Relaxed structures from a DFT study of Cr on Ge's site in GeSe2 (I-42d)

They can include metastable forms and reference structures, such as a clean host or a free molecule. Learned potentials proposed many of the starting structures, and made any amorphous part.

A periodic cell (CrGe15Se32, charge +2), relaxed in r2SCAN+rVV10:
48
Lattice="-11.5864 0 0 0 -11.5864 0 -5.7932 -5.7932 9.6418" pbc="T T T"
Cr -11.569 -11.589 0.008
Ge -5.791 -0.013 0.005
Se -10.244 -10.192 1.129
Se -10.135 -4.301 1.137
Se -4.348 -10.149 1.196
Se -7.24 -7.257 1.202
Se -1.448 -7.285 1.157
Se -4.381 -4.351 1.209
Se -7.248 -1.442 1.193
Se -1.336 -1.355 1.154
Ge -5.791 -8.689 2.4
Ge -11.539 -2.938 2.44
Ge -5.81 -2.893 2.406
Ge -11.637 -8.663 2.466
Se -13.073 -4.351 3.545
Se -10.152 -13.033 3.648
Se -4.331 -13.017 3.572
Se -13.025 -10.16 3.648
Se -7.266 -10.126 3.589
Se -4.325 -7.251 3.592
Se -10.176 -7.23 3.634
Se -7.263 -4.332 3.608
Ge -8.683 -14.477 4.839
Ge -8.676 -8.68 4.818
Ge -2.901 -8.695 4.816
Ge -2.903 -2.881 4.777
Se -13.051 -13.066 6.03
Se -10.111 -10.125 6.029
Se -13.027 -7.257 6.05
Se -7.224 -7.213 5.997
Se -4.346 -4.356 5.962
Se -7.252 -13.075 6.085
Se -4.335 -10.11 6.059
Se -10.132 -4.348 6.054
Ge -14.484 -11.6 7.234
Ge -8.706 -5.833 7.214
Ge -14.432 -5.73 7.159
Ge -8.689 -11.576 7.253
Se -15.943 -13.05 8.428
Se -10.133 -13.022 8.442
Se -13.039 -10.147 8.421
Se -7.222 -10.122 8.432
Se -7.148 -16.033 8.519
Se -13.064 -15.927 8.481
Se -10.071 -7.26 8.499
Se -15.989 -7.109 8.502
Ge -11.605 -11.589 9.632
Ge -5.792 -11.589 9.613

A periodic cell (CrGe15Se32, net moment 2 μB), relaxed in r2SCAN+rVV10:
48
Lattice="-11.5864 0 0 0 -11.5864 0 -5.7932 -5.7932 9.6418" pbc="T T T"
Ge -5.795 -11.582 0.003
Ge -5.797 -5.793 0.003
Se -10.194 -10.144 1.145
Se -1.416 -1.448 1.142
Se -4.35 -10.149 1.219
Se -7.235 -7.251 1.204
Se -1.445 -7.244 1.196
Se -10.15 -4.347 1.193
Se -4.358 -4.34 1.202
Se -7.239 -1.442 1.203
Ge -11.588 -8.688 2.404
Ge -5.788 -8.688 2.414
Ge -11.599 -2.902 2.391
Ge -5.794 -2.886 2.407
Se -10.134 -13.043 3.582
Se -4.32 -13.043 3.599
Se -13.028 -10.135 3.611
Se -7.247 -10.112 3.625
Se -4.333 -7.252 3.613
Se -10.158 -7.246 3.623
Se -13.029 -4.347 3.615
Se -7.231 -4.324 3.622
Ge -8.703 -14.477 4.814
Ge -14.464 -8.687 4.821
Ge -8.695 -8.67 4.828
Ge -2.896 -2.909 4.814
Se -7.256 -13.056 6.038
Se -13.043 -13.044 6.022
Se -10.129 -10.141 6.019
Se -4.324 -10.129 6.026
Se -13.03 -7.227 6.019
Se -7.253 -7.229 6.037
Se -10.14 -4.343 6.016
Se -4.34 -4.341 6.032
Ge -14.482 -11.596 7.226
Ge -8.688 -11.582 7.227
Ge -14.474 -5.79 7.231
Ge -8.694 -5.773 7.238
Se -13.03 -15.934 8.44
Se -15.941 -13.035 8.422
Se -10.132 -13.016 8.441
Se -13.041 -10.156 8.438
Se -7.233 -10.145 8.427
Se -10.136 -7.223 8.437
Se -7.228 -15.981 8.508
Se -15.925 -7.197 8.472
Ge -5.794 -11.591 9.633
Cr -17.374 -5.811 9.637

A periodic cell (CrGe15Se32, charge -2, net moment 4 μB), relaxed in r2SCAN+rVV10 with forces of up to 0.10 eV/Å left:
48
Lattice="-11.5864 0 0 0 -11.5864 0 -5.7932 -5.7932 9.6418" pbc="T T T"
Ge -5.763 -11.586 0.007
Ge -5.8 -5.788 0.013
Se -10.049 -9.924 0.959
Se -1.549 -1.551 1.069
Se -4.349 -10.12 1.226
Se -7.248 -7.25 1.199
Se -10.206 -4.36 1.233
Se -4.345 -4.337 1.203
Se -1.417 -7.202 1.26
Se -7.198 -1.423 1.258
Ge -11.476 -8.728 2.308
Ge -11.746 -2.881 2.324
Ge -5.815 -8.701 2.427
Ge -5.77 -2.893 2.44
Se -10.189 -13.056 3.489
Se -13.006 -10.154 3.497
Se -4.34 -7.263 3.603
Se -7.25 -4.321 3.61
Se -4.343 -13.09 3.713
Se -7.278 -10.103 3.668
Se -10.178 -7.249 3.673
Se -13.032 -4.363 3.697
Ge -14.397 -8.7 4.739
Ge -8.766 -2.879 4.758
Ge -8.69 -8.628 4.875
Ge -14.491 -2.966 4.913
Se -12.984 -7.212 5.898
Se -10.169 -4.357 5.943
Se -7.302 -13.037 5.97
Se -4.286 -10.109 5.956
Se -13.044 -13.036 6.057
Se -10.135 -10.116 6.056
Se -7.256 -7.197 6.103
Se -4.323 -4.401 6.163
Ge -14.487 -11.555 7.218
Ge -8.699 -11.596 7.221
Ge -14.458 -5.939 7.301
Ge -8.688 -5.67 7.29
Se -12.99 -15.985 8.404
Se -15.917 -13.016 8.412
Se -7.224 -10.163 8.388
Se -10.177 -7.208 8.367
Se -10.12 -13.024 8.475
Se -13.045 -10.129 8.467
Se -7.42 -15.853 8.597
Se -15.703 -7.367 8.613
Ge -5.799 -11.599 9.631
Cr -17.345 -5.814 9.585

A periodic cell (CrGe15Se32, charge -1, net moment 3 μB), relaxed in r2SCAN+rVV10 with forces of up to 0.11 eV/Å left:
48
Lattice="-11.5864 0 0 0 -11.5864 0 -5.7932 -5.7932 9.6418" pbc="T T T"
Ge -5.781 -11.58 0.013
Ge -5.797 -5.796 0.015
Se -10.193 -10.197 1.113
Se -1.42 -1.399 1.106
Se -7.245 -7.254 1.205
Se -1.428 -7.225 1.226
Se -10.17 -4.356 1.212
Se -4.345 -4.342 1.202
Se -7.213 -1.44 1.235
Se -4.357 -10.142 1.252
Ge -11.543 -8.733 2.346
Ge -11.648 -2.855 2.334
Ge -5.81 -8.697 2.432
Ge -5.772 -2.89 2.426
Se -10.125 -13.042 3.527
Se -13.033 -10.133 3.568
Se -10.153 -7.268 3.615
Se -4.347 -7.261 3.621
Se -13.023 -4.324 3.614
Se -7.225 -4.326 3.621
Se -4.325 -13.068 3.66
Se -7.266 -10.106 3.666
Ge -14.439 -8.688 4.801
Ge -8.732 -2.894 4.784
Ge -8.694 -8.647 4.866
Ge -14.477 -2.937 4.861
Se -10.182 -4.364 5.932
Se -7.283 -13.055 6.011
Se -13.032 -13.046 6.043
Se -10.139 -10.125 6.047
Se -4.309 -10.128 6.007
Se -12.996 -7.216 5.954
Se -7.265 -7.184 6.077
Se -4.32 -4.387 6.088
Ge -14.48 -11.588 7.225
Ge -8.695 -11.59 7.225
Ge -14.449 -5.868 7.273
Ge -8.721 -5.695 7.258
Se -12.989 -15.953 8.411
Se -15.943 -13.029 8.409
Se -7.23 -10.155 8.411
Se -10.16 -7.207 8.406
Se -10.126 -13.021 8.462
Se -13.045 -10.155 8.457
Se -7.445 -15.848 8.578
Se -15.703 -7.302 8.608
Cr -5.805 -5.796 9.439
Ge -5.794 -11.592 9.634

A periodic cell (CrGe15Se32, charge +1, net moment 1 μB), relaxed in r2SCAN+rVV10 with forces of up to 0.10 eV/Å left:
48
Lattice="-11.5864 0 0 0 -11.5864 0 -5.7932 -5.7932 9.6418" pbc="T T T"
Ge -11.581 -5.79 0.004
Ge -5.801 -5.793 -0.001
Se -10.205 -10.2 1.185
Se -4.356 -10.148 1.208
Se -7.232 -7.251 1.206
Se -1.452 -7.272 1.168
Se -10.123 -4.324 1.174
Se -4.365 -4.342 1.202
Se -7.241 -1.438 1.193
Se -1.387 -1.407 1.168
Ge -11.605 -8.666 2.43
Ge -5.787 -8.683 2.415
Ge -11.569 -2.925 2.414
Ge -5.802 -2.89 2.401
Se -10.146 -13.055 3.627
Se -4.332 -13.023 3.577
Se -7.237 -10.133 3.613
Se -4.329 -7.251 3.618
Se -10.141 -7.24 3.605
Se -13.051 -4.343 3.588
Se -7.238 -4.324 3.626
Se -13.011 -10.123 3.651
Ge -8.682 -14.478 4.84
Ge -14.487 -8.69 4.842
Ge -8.692 -8.691 4.806
Ge -2.906 -2.885 4.791
Se -13.041 -13.053 6.011
Se -10.125 -10.139 6.014
Se -4.348 -10.142 6.031
Se -13.028 -7.245 6.042
Se -7.26 -7.226 6.009
Se -4.339 -4.355 5.988
Se -10.14 -4.334 6.038
Se -7.237 -13.057 6.063
Ge -14.479 -11.599 7.216
Ge -8.69 -11.578 7.235
Ge -14.458 -5.765 7.198
Ge -8.716 -5.805 7.22
Se -15.935 -13.02 8.438
Se -10.13 -13.016 8.442
Se -13.04 -10.161 8.425
Se -7.223 -10.143 8.432
Se -15.977 -7.166 8.444
Se -7.187 -15.994 8.477
Se -13.06 -15.918 8.454
Se -10.117 -7.237 8.471
Ge -11.594 -17.37 9.638
Cr -17.374 -5.799 9.64

A periodic cell (CrGe31Se64, net moment 2 μB), relaxed in r2SCAN+rVV10:
96
Lattice="0 -11.5864 -9.6418 -11.5864 0 -9.6418 11.5864 0 -9.6418" pbc="T T T"
Se -1.448 -10.125 -25.325
Ge -2.889 -8.691 -24.107
Se -4.326 -10.137 -22.9
Se 1.457 -10.136 -22.904
Se -1.463 -7.238 -22.897
Ge 2.893 -11.585 -21.696
Se -7.247 -10.15 -20.485
Se -1.449 -10.15 -20.489
Se 4.34 -10.148 -20.489
Se -4.348 -7.228 -20.493
Se 1.448 -7.236 -20.498
Se -1.442 -4.356 -20.49
Ge -5.788 -11.583 -19.288
Cr 11.582 -11.581 -19.278
Ge 0.004 -5.799 -19.289
Se -10.174 -10.136 -18.133
Se -4.355 -10.135 -18.081
Se 1.436 -10.137 -18.08
Se 7.23 -10.144 -18.082
Se -7.232 -7.243 -18.08
Se -1.437 -7.242 -18.082
Se 4.361 -7.238 -18.077
Se -4.355 -4.336 -18.087
Se 1.436 -4.344 -18.088
Se -1.402 -1.459 -18.136
Ge -11.572 -8.687 -16.879
Ge -5.796 -8.693 -16.873
Ge -0.004 -8.692 -16.874
Ge 5.798 -8.687 -16.875
Ge -0.011 -2.909 -16.877
Ge 5.788 -2.896 -16.874
Se -7.253 -10.128 -15.673
Se -1.451 -10.128 -15.668
Se 4.344 -10.123 -15.678
Se -4.351 -7.252 -15.667
Se 1.442 -7.254 -15.667
Se 7.242 -7.251 -15.662
Se -10.152 -7.238 -15.652
Se -7.237 -4.333 -15.674
Se 4.342 -4.334 -15.667
Se -4.335 -1.458 -15.672
Se 1.441 -1.466 -15.677
Se -1.437 -4.35 -15.649
Ge -8.696 -8.684 -14.468
Ge -2.901 -8.691 -14.462
Ge 2.895 -8.691 -14.467
Ge -2.894 -2.902 -14.468
Ge 2.888 -2.899 -14.464
Se -4.345 -10.139 -13.268
Se -1.46 -7.251 -13.251
Se -7.255 -7.236 -13.265
Se 4.332 -7.238 -13.265
Se -10.122 -4.329 -13.251
Se -4.332 -4.347 -13.257
Se 1.458 -4.346 -13.251
Se 7.252 -4.339 -13.261
Se -1.459 -1.45 -13.264
Se -7.24 -1.438 -13.275
Se 4.326 -1.447 -13.264
Se 1.467 -10.137 -13.25
Ge -8.691 -5.792 -12.052
Ge 8.686 -5.788 -12.052
Ge -2.893 -0.003 -12.053
Ge -2.903 -11.573 -12.05
Ge -2.894 -5.793 -12.048
Ge 2.896 -5.796 -12.05
Ge -8.685 -0.012 -12.049
Se 1.447 -1.438 -10.851
Se -1.45 -10.179 -10.795
Se -4.344 -7.231 -10.848
Se 1.439 -7.232 -10.849
Se -7.247 -4.354 -10.844
Se -1.449 -4.351 -10.846
Se 4.342 -4.355 -10.846
Se -10.143 -1.397 -10.791
Se -4.343 -1.439 -10.85
Se 7.241 -1.435 -10.85
Ge -5.793 -5.792 -9.646
Ge -0.003 -5.79 -9.642
Ge 5.792 -5.792 -9.643
Ge 0.001 0 -9.644
Ge 5.789 -0.001 -9.645
Se -1.435 -7.244 -8.439
Se -4.36 -4.343 -8.437
Se 1.435 -4.343 -8.437
Se -7.229 -1.438 -8.438
Se -1.434 -1.446 -8.435
Se 4.354 -1.445 -8.435
Ge 0.002 -2.893 -7.227
Ge 5.796 -2.891 -7.233
Se -1.449 -4.328 -6.025
Se -4.351 -1.454 -6.032
Se 1.451 -1.455 -6.023
Ge -2.9 -2.887 -4.826
Ge 2.906 -2.891 -4.823
Se -1.466 -1.445 -3.611

A periodic cell (CrGe31Se64, charge -2, net moment 4 μB), relaxed in r2SCAN+rVV10:
96
Lattice="0 -11.5864 -9.6418 -11.5864 0 -9.6418 11.5864 0 -9.6418" pbc="T T T"
Se -1.398 -10.128 -25.451
Ge -2.833 -8.741 -24.189
Se -4.299 -10.134 -22.939
Se 1.451 -10.124 -22.929
Se -1.45 -7.264 -22.947
Ge 2.878 -11.571 -21.722
Ge -2.889 -5.831 -21.727
Se -7.16 -10.169 -20.561
Se -1.453 -10.151 -20.504
Se 4.3 -10.151 -20.469
Se -4.37 -7.248 -20.528
Se 1.439 -7.227 -20.523
Se -1.468 -4.39 -20.503
Cr -11.581 -11.576 -19.271
Ge -5.775 -11.571 -19.278
Ge -0.007 -11.581 -19.286
Ge -0.004 -5.808 -19.288
Ge 5.788 -5.785 -19.276
Se -10.033 -9.935 -18.254
Se -1.541 -1.645 -18.273
Se -4.343 -10.127 -18.057
Se 1.43 -10.136 -18.078
Se 7.201 -10.12 -18.085
Se -7.245 -7.255 -18.13
Se -1.448 -7.278 -18.107
Se 4.336 -7.215 -18.059
Se -4.35 -4.328 -18.143
Se 1.404 -4.417 -18.022
Ge -0.131 -2.901 -16.975
Ge -5.802 -8.669 -16.887
Ge -0.017 -8.698 -16.864
Ge 5.757 -8.697 -16.864
Se 1.386 -1.455 -15.794
Se -7.247 -10.082 -15.658
Se 7.239 -7.287 -15.665
Se -4.337 -7.228 -15.707
Se -7.259 -4.347 -15.724
Se 4.344 -4.295 -15.662
Se -4.349 -1.488 -15.666
Se -1.457 -10.12 -15.643
Se 4.323 -10.133 -15.639
Se 1.444 -7.294 -15.641
Se -10.182 -7.203 -15.586
Se -1.409 -4.372 -15.579
Ge -2.938 -8.687 -14.457
Ge -8.697 -8.639 -14.463
Ge -8.654 -2.893 -14.464
Ge -2.901 -2.933 -14.469
Ge 2.83 -2.841 -14.542
Ge 2.846 -8.754 -14.394
Se -4.384 -10.177 -13.351
Se -1.488 -7.232 -13.275
Se 4.303 -7.236 -13.285
Se -10.108 -4.33 -13.265
Se 1.443 -4.317 -13.304
Se 7.283 -4.347 -13.28
Se -7.218 -1.408 -13.344
Se -1.463 -1.446 -13.296
Se 4.294 -1.442 -13.297
Se -7.236 -7.245 -13.213
Se -4.365 -4.322 -13.214
Se 1.455 -10.19 -13.137
Ge 2.88 -5.761 -12.091
Ge -2.891 -0.01 -12.076
Ge -2.901 -11.452 -11.963
Ge -8.682 -5.773 -12.045
Ge -2.913 -5.794 -12.05
Ge -8.682 -0.12 -11.955
Se 1.456 -7.2 -10.871
Se -1.455 -4.34 -10.875
Se 4.356 -4.346 -10.884
Se 1.435 -1.423 -10.865
Se 7.16 -1.4 -10.93
Se -4.325 -7.233 -10.803
Se -7.277 -4.333 -10.79
Se -4.308 -1.432 -10.818
Se -1.638 -10.041 -10.668
Se -9.945 -1.537 -10.671
Ge -0.009 -5.775 -9.661
Ge 5.789 -5.796 -9.668
Ge 5.775 -0.002 -9.644
Se 1.431 -4.303 -8.479
Se -1.412 -7.161 -8.38
Se -4.349 -4.353 -8.416
Se -7.206 -1.444 -8.43
Se -1.437 -1.44 -8.428
Se 4.343 -1.447 -8.424
Ge 0.127 -8.677 -7.333
Ge 5.8 -2.909 -7.255
Ge -5.764 -2.874 -7.213
Ge 0.009 -2.885 -7.221
Se -1.455 -4.293 -6.004
Se 1.451 -1.459 -6.007
Se -4.327 -1.449 -5.979
Ge -2.841 -2.828 -4.744
Se -1.449 -1.389 -3.491

A periodic cell (CrGe31Se64, charge -1, net moment 3 μB), relaxed in r2SCAN+rVV10:
96
Lattice="0 -11.5864 -9.6418 -11.5864 0 -9.6418 11.5864 0 -9.6418" pbc="T T T"
Se -1.457 -10.126 -25.379
Se -4.317 -10.128 -22.905
Se 1.451 -10.136 -22.925
Se -1.455 -7.232 -22.922
Ge 2.887 -11.579 -21.713
Se -7.187 -10.18 -20.534
Se -1.444 -10.152 -20.499
Se 4.309 -10.142 -20.479
Se -4.349 -7.226 -20.515
Se 1.456 -7.231 -20.512
Se -1.438 -4.357 -20.486
Ge 0.002 -11.584 -19.286
Ge 5.771 -11.575 -19.282
Ge 0.018 -5.797 -19.29
Se -10.204 -10.151 -18.184
Se -1.381 -1.417 -18.183
Se -4.343 -10.125 -18.083
Se 1.437 -10.138 -18.076
Se 7.194 -10.122 -18.061
Se -7.238 -7.251 -18.122
Se -1.428 -7.257 -18.105
Se 4.341 -7.224 -18.068
Se -4.352 -4.322 -18.126
Se 1.447 -4.389 -18.049
Ge -0.029 -2.87 -16.954
Ge -5.805 -8.686 -16.895
Ge -0.006 -8.695 -16.869
Ge 5.821 -2.9 -16.85
Ge 5.762 -8.681 -16.848
Se -7.267 -10.115 -15.699
Se -1.461 -10.121 -15.665
Se -10.172 -7.248 -15.669
Se -4.352 -7.234 -15.712
Se -7.237 -4.341 -15.71
Se -1.419 -4.328 -15.678
Se -4.326 -1.461 -15.691
Se 1.453 -1.455 -15.732
Se 4.322 -10.125 -15.641
Se 1.441 -7.281 -15.636
Se 7.221 -7.253 -15.64
Se 4.363 -4.33 -15.645
Ge -8.704 -8.673 -14.487
Ge -2.934 -8.682 -14.48
Ge 8.715 -8.701 -14.492
Ge -8.653 -2.895 -14.474
Ge -2.884 -2.907 -14.489
Ge 2.873 -2.882 -14.492
Ge 2.855 -8.735 -14.404
Se -4.405 -10.151 -13.361
Se 4.311 -7.255 -13.252
Se -7.252 -7.247 -13.265
Se -1.482 -7.235 -13.289
Se -10.103 -4.342 -13.282
Se -4.335 -4.33 -13.262
Se 1.451 -4.346 -13.28
Se 7.274 -4.322 -13.251
Se 4.32 -1.452 -13.269
Se -7.19 -1.425 -13.348
Se -1.45 -1.443 -13.29
Se 1.462 -10.207 -13.172
Ge -8.678 -5.786 -12.059
Ge -2.908 -5.796 -12.061
Ge 2.881 -5.791 -12.06
Ge 8.704 -5.789 -12.059
Ge -2.885 -0.006 -12.07
Ge -2.943 -11.465 -12.016
Ge -8.652 -0.106 -12.008
Se 4.344 -4.353 -10.87
Se -1.458 -4.35 -10.869
Se 1.444 -1.431 -10.859
Se 7.186 -1.396 -10.897
Se -4.339 -7.234 -10.834
Se 1.433 -7.223 -10.849
Se -7.248 -4.349 -10.828
Se -4.311 -1.441 -10.838
Se -1.677 -10.03 -10.696
Se -9.937 -1.523 -10.692
Cr -0.013 -11.564 -9.869
Ge 5.793 -5.788 -9.662
Ge -5.792 -5.793 -9.639
Ge -0.018 -5.783 -9.647
Ge -5.768 -0.004 -9.642
Se 1.426 -4.321 -8.463
Se -1.448 -7.185 -8.398
Se -4.344 -4.357 -8.429
Se -7.195 -1.453 -8.419
Se -1.434 -1.44 -8.43
Se 4.342 -1.449 -8.439
Ge 0.029 -8.708 -7.307
Ge 5.803 -2.89 -7.251
Ge 0.009 -2.884 -7.223
Se -1.441 -4.298 -5.994
Se -4.328 -1.457 -5.997
Se 1.459 -1.456 -6.016
Ge -2.854 -2.843 -4.761
Se -1.465 -1.365 -3.532

A periodic cell (CrGe31Se64, charge +1, net moment 1 μB), relaxed in r2SCAN+rVV10:
96
Lattice="0 -11.5864 -9.6418 -11.5864 0 -9.6418 11.5864 0 -9.6418" pbc="T T T"
Se -1.432 -10.119 -25.279
Ge 2.892 -8.69 -24.102
Se -4.338 -10.144 -22.905
Se 1.455 -10.132 -22.892
Se -1.461 -7.23 -22.891
Se -1.451 -10.151 -20.489
Se 4.361 -10.159 -20.501
Se -7.279 -10.138 -20.453
Se -4.342 -7.226 -20.491
Se 1.454 -7.233 -20.491
Se -1.438 -4.348 -20.496
Ge -5.795 -11.582 -19.281
Ge 0.007 -5.793 -19.294
Se -10.211 -10.193 -18.106
Se -4.351 -10.135 -18.088
Se 1.442 -10.136 -18.084
Se 7.245 -10.147 -18.076
Se -7.233 -7.242 -18.081
Se -1.428 -7.223 -18.07
Se 4.359 -7.244 -18.081
Se -4.35 -4.343 -18.085
Se 1.457 -4.309 -18.125
Se -1.372 -1.394 -18.103
Ge -5.8 -8.699 -16.881
Ge 0.001 -8.695 -16.878
Ge 5.807 -8.681 -16.88
Ge 11.571 -8.663 -16.853
Ge 0.02 -2.928 -16.857
Ge 5.779 -2.906 -16.881
Se -7.265 -10.132 -15.683
Se -1.458 -10.13 -15.678
Se 4.351 -10.12 -15.686
Se -4.359 -7.264 -15.662
Se -10.135 -7.238 -15.673
Se 1.435 -7.25 -15.663
Se 7.249 -7.244 -15.668
Se -1.449 -4.355 -15.68
Se -7.229 -4.323 -15.662
Se 4.336 -4.343 -15.671
Se -4.317 -1.46 -15.682
Se 1.432 -1.471 -15.637
Ge -2.9 -8.696 -14.463
Ge 2.908 -8.68 -14.481
Ge -2.885 -2.903 -14.463
Ge 8.683 -8.677 -14.446
Ge 2.907 -2.909 -14.445
Se 1.464 -10.148 -13.288
Se -7.255 -7.229 -13.275
Se 4.346 -7.249 -13.262
Se -4.325 -4.358 -13.271
Se 7.239 -4.331 -13.255
Se -7.231 -1.453 -13.251
Se -1.45 -1.456 -13.254
Se 4.342 -1.442 -13.263
Se -4.356 -10.128 -13.248
Se -1.451 -7.268 -13.245
Se 1.464 -4.354 -13.245
Se -10.131 -4.316 -13.241
Ge 2.924 -11.569 -12.08
Ge -8.693 -5.789 -12.055
Ge -2.891 -5.802 -12.053
Ge 2.906 -5.809 -12.05
Ge 8.679 -5.78 -12.054
Ge -2.893 -0.001 -12.056
Ge 2.895 -0.004 -12.053
Ge 8.664 -0.013 -12.079
Se 1.435 -7.24 -10.852
Se -4.364 -1.429 -10.863
Se -1.394 -10.214 -10.82
Se -4.346 -7.227 -10.846
Se -7.241 -4.359 -10.849
Se -1.454 -4.357 -10.844
Se 4.336 -4.361 -10.842
Se -10.196 -1.365 -10.822
Se 1.449 -1.439 -10.846
Se 7.28 -1.445 -10.811
Cr -0.002 -11.584 -9.64
Ge -5.792 -5.791 -9.638
Ge -0.004 -5.794 -9.645
Ge 5.794 -5.793 -9.643
Ge 0.001 -0.001 -9.641
Ge 5.797 -0.002 -9.635
Se -1.451 -7.279 -8.476
Se 1.433 -4.364 -8.426
Se -4.354 -4.336 -8.442
Se -7.243 -1.436 -8.435
Se -1.44 -1.448 -8.438
Se 4.356 -1.449 -8.439
Ge -0.001 -2.895 -7.236
Ge 5.803 -2.892 -7.237
Se -1.442 -4.334 -6.023
Se -4.356 -1.465 -6.04
Se 1.455 -1.457 -6.035
Ge -2.909 -2.902 -4.836
Ge 2.901 -2.889 -4.822
Se -1.465 -1.431 -3.649

A periodic cell (CrGe15Se32, charge +2), relaxed in HSE06:
48
Lattice="-11.5864 0 0 0 -11.5864 0 -5.7932 -5.7932 9.6418" pbc="T T T"
Cr -11.572 -0.007 0.005
Ge -5.788 -0.008 0.014
Se -10.275 -10.211 1.115
Se -1.438 -7.3 1.14
Se -10.149 -4.295 1.13
Se -1.314 -1.341 1.146
Se -4.362 -10.145 1.199
Se -7.23 -7.249 1.201
Se -4.393 -4.347 1.208
Se -7.242 -1.442 1.182
Ge -5.792 -8.681 2.394
Ge -11.526 -2.942 2.448
Ge -5.813 -2.89 2.395
Ge -11.649 -8.652 2.472
Se -13.087 -4.32 3.526
Se -4.344 -13.032 3.572
Se -7.247 -10.116 3.585
Se -10.146 -7.263 3.606
Se -4.323 -7.272 3.598
Se -7.257 -4.31 3.61
Se -10.148 -13.058 3.663
Se -13.012 -10.135 3.669
Ge -8.675 -8.702 4.813
Ge -2.913 -8.697 4.832
Ge -2.907 -2.868 4.774
Ge -8.664 -14.474 4.852
Se -4.335 -4.36 5.947
Se -13.066 -13.064 6.027
Se -10.105 -10.129 6.026
Se -4.334 -10.13 6.049
Se -7.248 -7.222 5.991
Se -7.254 -13.058 6.088
Se -13.051 -7.277 6.08
Se -10.115 -4.327 6.071
Ge -14.427 -5.714 7.146
Ge -14.482 -11.598 7.23
Ge -8.691 -11.574 7.249
Ge -8.717 -5.84 7.196
Se -15.933 -13.028 8.436
Se -10.132 -13.002 8.441
Se -13.036 -10.167 8.419
Se -7.227 -10.145 8.444
Se -7.135 -16.062 8.526
Se -13.077 -15.946 8.495
Se -10.064 -7.235 8.508
Se -16.004 -7.082 8.508
Ge -11.601 -11.589 9.637
Ge -5.79 -11.592 9.619

A periodic cell (CrGe15Se32, net moment 2 μB), relaxed in HSE06:
48
Lattice="-11.5864 0 0 0 -11.5864 0 -5.7932 -5.7932 9.6418" pbc="T T T"
Ge -5.797 -11.58 0.005
Ge -5.797 -5.791 0.005
Se -10.188 -10.135 1.147
Se -1.409 -1.469 1.146
Se -4.36 -10.151 1.218
Se -7.221 -7.251 1.202
Se -1.431 -7.249 1.194
Se -10.159 -4.349 1.195
Se -4.367 -4.341 1.204
Se -7.229 -1.442 1.202
Ge -11.581 -8.689 2.397
Ge -5.789 -8.69 2.41
Ge -11.598 -2.908 2.395
Ge -5.797 -2.889 2.403
Se -10.133 -13.064 3.583
Se -4.331 -13.055 3.598
Se -13.024 -10.107 3.616
Se -7.237 -10.101 3.631
Se -10.158 -7.259 3.622
Se -4.337 -7.267 3.613
Se -13.029 -4.33 3.626
Se -7.235 -4.308 3.623
Ge -8.699 -14.477 4.821
Ge -14.472 -8.685 4.826
Ge -8.697 -8.677 4.823
Ge -2.9 -2.901 4.815
Se -13.055 -13.042 6.021
Se -7.265 -13.047 6.035
Se -10.12 -10.141 6.016
Se -4.319 -10.138 6.02
Se -13.04 -7.23 6.015
Se -7.27 -7.236 6.035
Se -10.127 -4.346 6.014
Se -4.321 -4.347 6.029
Ge -14.484 -11.593 7.223
Ge -8.691 -11.582 7.224
Ge -14.475 -5.797 7.23
Ge -8.694 -5.775 7.233
Se -13.033 -15.95 8.434
Se -15.938 -13.013 8.429
Se -10.131 -13 8.444
Se -13.039 -10.169 8.433
Se -7.233 -10.159 8.423
Se -10.132 -7.203 8.444
Se -7.243 -15.976 8.49
Se -15.91 -7.188 8.486
Ge -5.797 -11.588 9.638
Cr -5.797 -5.802 9.64

A periodic cell (CrGe15Se32, charge -1, net moment 3 μB), relaxed in HSE06:
48
Lattice="-11.5864 0 0 0 -11.5864 0 -5.7932 -5.7932 9.6418" pbc="T T T"
Ge -5.789 -11.58 0.021
Ge -5.797 -5.794 0.014
Se -10.196 -10.173 1.117
Se -1.411 -1.423 1.108
Se -7.224 -7.254 1.208
Se -1.419 -7.238 1.212
Se -10.176 -4.357 1.211
Se -4.361 -4.346 1.208
Se -7.207 -1.443 1.243
Se -4.369 -10.148 1.257
Ge -11.544 -8.727 2.344
Ge -11.641 -2.86 2.332
Ge -5.807 -8.699 2.434
Ge -5.776 -2.892 2.429
Se -10.127 -13.053 3.522
Se -13.03 -10.111 3.57
Se -10.159 -7.276 3.615
Se -4.348 -7.273 3.623
Se -13.017 -4.304 3.621
Se -7.23 -4.308 3.631
Se -4.336 -13.077 3.664
Se -7.25 -10.093 3.677
Ge -14.44 -8.684 4.805
Ge -8.742 -2.894 4.787
Ge -8.7 -8.651 4.855
Ge -14.48 -2.932 4.858
Se -12.992 -7.211 5.932
Se -10.178 -4.376 5.918
Se -13.05 -13.052 6.047
Se -7.302 -13.049 6.002
Se -10.124 -10.125 6.045
Se -4.294 -10.136 6.002
Se -7.3 -7.186 6.076
Se -4.28 -4.399 6.095
Ge -14.481 -11.588 7.228
Ge -8.698 -11.59 7.226
Ge -14.429 -5.884 7.276
Ge -8.731 -5.689 7.26
Se -12.989 -15.963 8.411
Se -15.936 -13.012 8.424
Se -7.234 -10.166 8.412
Se -10.163 -7.187 8.416
Se -10.126 -13.007 8.465
Se -13.043 -10.166 8.453
Se -7.46 -15.839 8.56
Se -15.685 -7.306 8.601
Cr -5.804 -5.792 9.428
Ge -5.798 -11.589 9.637
